SnIn2Te4 (R-3m)

This crystal was built from SnSb2Te4 (R-3m) by replacing Sb by In.

How was it computed?
The geometry is from rev-vdW-DF2 (VASP, 450 eV cutoff) under symmetry constraints. Single-point runs followed with r2SCAN+rVV10 (VASP).

Computing times, on virtual CPUs of a shared server
Method | k-points | One run
rev-vdW-DF2 (VASP) | 9×9×9 | 1.9 min on 6 CPUs
r2SCAN+rVV10 (VASP) | 9×9×9 | 9.6 min on 4 CPUs
One run is the wall time to compute the 7-atom cell from scratch, at fixed geometry with those k-points, plus any analysis of its bands, orbitals and charges, which differs between methods.

The density of states is a broadened average over interpolated bands, and can be 20% or more from the value at the Fermi level itself.

Where are the atoms?
{"space_group": "R-3m (No. 166, hexagonal axes)", "abc_angstrom": [4.337, 4.337, 40.794], "angles": [90, 90, 120], "sites": [["Sn", "3a", 0, 0, 0], ["In", "6c", 0, 0, 0.4281], ["Te", "6c", 0, 0, 0.1312], ["Te", "6c", 0, 0, 0.2878]]}

What does the calculation predict?
Property | rev-vdW-DF2 | r2SCAN+rVV10
Formation energy (eV/atom) | −0.258 | n/a
Volume per atom (Å³) | 31.65 | n/a
Density of states at E_F (states/eV per atom) | 0.35 | 0.28

It has no band gap in rev-vdW-DF2.